Relaxed structures: GaAlN2

Biaxial strain was applied to GaAlN2 in the (0001) plane. Positive strain is tensile. The atoms and the rest of the lattice relaxed, so that the only stress is the imposed one.

GaAlN2 (P3m1), -2% biaxial strain in the (0001) plane, relaxed in PBEsol (VASP):
{"group": "P3m1", "cell": {"a": 3.083, "c": 5.147}, "sites": [["Al", "1a", 0, 0, 0.4995], ["Ga", "1c", "2/3", "1/3", 0.0023], ["N", "1a", 0, 0, 0.8668], ["N", "1c", "2/3", "1/3", 0.3814]]}

GaAlN2 (P3m1), -2% biaxial strain in the (0001) plane, relaxed in PBE (CP2K):
{"group": "P3m1", "cell": {"a": 3.11, "c": 5.194}, "sites": [["Al", "1a", 0, 0, 0.4995], ["Ga", "1c", "2/3", "1/3", 0.0021], ["N", "1a", 0, 0, 0.8644], ["N", "1c", "2/3", "1/3", 0.3839]]}

GaAlN2 (P3m1), -1% biaxial strain in the (0001) plane, relaxed in PBEsol (VASP):
{"group": "P3m1", "cell": {"a": 3.115, "c": 5.121}, "sites": [["Al", "1a", 0, 0, 0.4983], ["Ga", "1c", "2/3", "1/3", 0.0008], ["N", "1a", 0, 0, 0.8682], ["N", "1c", "2/3", "1/3", 0.3827]]}

GaAlN2 (P3m1), +2% biaxial strain in the (0001) plane, relaxed in PBE (CP2K):
{"group": "P3m1", "cell": {"a": 3.237, "c": 5.096}, "sites": [["Al", "1a", 0, 0, 0.4956], ["Ga", "1c", "2/3", "1/3", 0.9961], ["N", "1a", 0, 0, 0.8699], ["N", "1c", "2/3", "1/3", 0.3884]]}

GaAlN2 (P3m1), +2% biaxial strain in the (0001) plane, other dimensions held, relaxed in PBEsol (VASP):
{"group": "P3m1", "cell": {"a": 3.209, "c": 5.096}, "sites": [["Al", "1a", 0, 0, 0.4957], ["Ga", "1c", "2/3", "1/3", 0.9976], ["N", "1a", 0, 0, 0.8713], ["N", "1c", "2/3", "1/3", 0.3855]]}
